Relaxed structures: Bi2SeO5

In Bi2SeO5, every Bi atom was replaced by Sc, Y, La or Lu. Each began in the structure of Bi2SeO5, and the atoms and the lattice relaxed within its symmetry.

Bi2SeO5 (Aem2), relaxed in r2SCAN+D3(BJ):
{"group": "Aem2", "cell": {"a": 11.358, "b": 16.272, "c": 5.48}, "sites": [["Bi", "4c", 0.1195, 0.25, 0.998], ["Bi", "4c", 0.3781, 0.25, 0.4657], ["Bi", "8d", 0.1108, 0.0851, 0.4613], ["O", "4a", 0, 0, 0.2473], ["O", "4c", 0.2043, 0.25, 0.3594], ["O", "8d", 0.0116, 0.1622, 0.1909], ["O", "8d", 0.2312, 0.0546, 0.079], ["O", "8d", 0.3019, 0.1563, 0.7499], ["O", "8d", 0.4217, 0.1462, 0.1695], ["Se", "8d", 0.3597, 0.0857, 0.9512]]}

Bi2SeO5 (Aem2), relaxed in rVV10:
{"group": "Aem2", "cell": {"a": 11.412, "b": 16.542, "c": 5.569}, "sites": [["Bi", "4c", 0.1172, 0.25, 0.983], ["Bi", "4c", 0.3768, 0.25, 0.4662], ["Bi", "8d", 0.113, 0.0851, 0.4571], ["O", "4a", 0, 0, 0.238], ["O", "4c", 0.2021, 0.25, 0.3549], ["O", "8d", 0.0088, 0.1626, 0.1891], ["O", "8d", 0.2431, 0.0478, 0.0955], ["O", "8d", 0.2942, 0.1556, 0.7572], ["O", "8d", 0.4295, 0.1489, 0.1666], ["Se", "8d", 0.3649, 0.0862, 0.9507]]}

Sc2SeO5 (Aem2), unstable to distortion according to a learned potential, relaxed in rVV10:
{"group": "Aem2", "cell": {"a": 10.302, "b": 15.448, "c": 5.119}, "sites": [["O", "4a", 0, 0, 0.2009], ["O", "4c", 0.2169, 0.25, 0.2914], ["O", "8d", 0.0073, 0.1651, 0.7017], ["O", "8d", 0.2539, 0.0491, 0.169], ["O", "8d", 0.2728, 0.1561, 0.7498], ["O", "8d", 0.4532, 0.1637, 0.1532], ["Sc", "4c", 0.1016, 0.25, 0.9663], ["Sc", "4c", 0.3748, 0.25, 0.4663], ["Sc", "8d", 0.1001, 0.0854, 0.4463], ["Se", "8d", 0.3687, 0.0891, 0.9547]]}

Y2SeO5 (Aem2), unstable to distortion according to a learned potential, relaxed in rVV10:
{"group": "Aem2", "cell": {"a": 10.788, "b": 16.054, "c": 5.439}, "sites": [["O", "4a", 0, 0, 0.2039], ["O", "4c", 0.2109, 0.25, 0.3227], ["O", "8d", 0.0077, 0.1646, 0.7066], ["O", "8d", 0.2596, 0.0461, 0.142], ["O", "8d", 0.2812, 0.1538, 0.7597], ["O", "8d", 0.4482, 0.1606, 0.1423], ["Se", "8d", 0.371, 0.088, 0.9512], ["Y", "4c", 0.1057, 0.25, 0.968], ["Y", "4c", 0.3809, 0.25, 0.4736], ["Y", "8d", 0.108, 0.0854, 0.4512]]}

La2SeO5 (Aem2), relaxed in rVV10:
{"group": "Aem2", "cell": {"a": 11.276, "b": 16.764, "c": 5.751}, "sites": [["La", "4c", 0.112, 0.25, 0.97], ["La", "4c", 0.384, 0.25, 0.4716], ["La", "8d", 0.1148, 0.0847, 0.4607], ["O", "4a", 0, 0, 0.2133], ["O", "4c", 0.2089, 0.25, 0.3501], ["O", "8d", 0.0059, 0.1645, 0.7119], ["O", "8d", 0.2613, 0.0461, 0.1195], ["O", "8d", 0.2877, 0.1505, 0.7642], ["O", "8d", 0.4406, 0.1566, 0.1314], ["Se", "8d", 0.3709, 0.0868, 0.9471]]}

Lu2SeO5 (Aem2), unstable to distortion according to a learned potential, relaxed in rVV10:
{"group": "Aem2", "cell": {"a": 10.67, "b": 15.867, "c": 5.343}, "sites": [["Lu", "4c", 0.1044, 0.25, 0.9679], ["Lu", "4c", 0.38, 0.25, 0.4753], ["Lu", "8d", 0.1063, 0.0856, 0.4463], ["O", "4a", 0, 0, 0.1986], ["O", "4c", 0.2117, 0.25, 0.315], ["O", "8d", 0.0083, 0.1646, 0.7046], ["O", "8d", 0.2589, 0.0463, 0.1492], ["O", "8d", 0.28, 0.1548, 0.7573], ["O", "8d", 0.4498, 0.1616, 0.1481], ["Se", "8d", 0.371, 0.0883, 0.9531]]}

Lu2SeO5 (Aem2), held on the lattice of Bi2SeO5, relaxed in r2SCAN+D3(BJ):
{"group": "Aem2", "cell": {"a": 11.357, "b": 16.273, "c": 5.48}, "sites": [["Lu", "4c", 0.0977, 0.25, 0.962], ["Lu", "4c", 0.353, 0.25, 0.4653], ["Lu", "8d", 0.0915, 0.0866, 0.4074], ["O", "4a", 0, 0, 0.1599], ["O", "4c", 0.1963, 0.25, 0.3071], ["O", "8d", 0.0149, 0.1653, 0.6856], ["O", "8d", 0.2413, 0.0625, 0.1508], ["O", "8d", 0.2815, 0.1637, 0.7813], ["O", "8d", 0.4266, 0.1628, 0.1827], ["Se", "8d", 0.3551, 0.0993, 0.982]]}

Lu2SeO5 (Aem2), held on the lattice of Bi2SeO5, relaxed in rVV10:
{"group": "Aem2", "cell": {"a": 11.412, "b": 16.542, "c": 5.569}, "sites": [["Lu", "4c", 0.1006, 0.25, 0.9587], ["Lu", "4c", 0.3586, 0.25, 0.4679], ["Lu", "8d", 0.0918, 0.0872, 0.404], ["O", "4a", 0, 0, 0.1556], ["O", "4c", 0.2014, 0.25, 0.3025], ["O", "8d", 0.0143, 0.1656, 0.6818], ["O", "8d", 0.2473, 0.0625, 0.1622], ["O", "8d", 0.2803, 0.1645, 0.7831], ["O", "8d", 0.4358, 0.1643, 0.1808], ["Se", "8d", 0.3589, 0.1004, 0.9827]]}
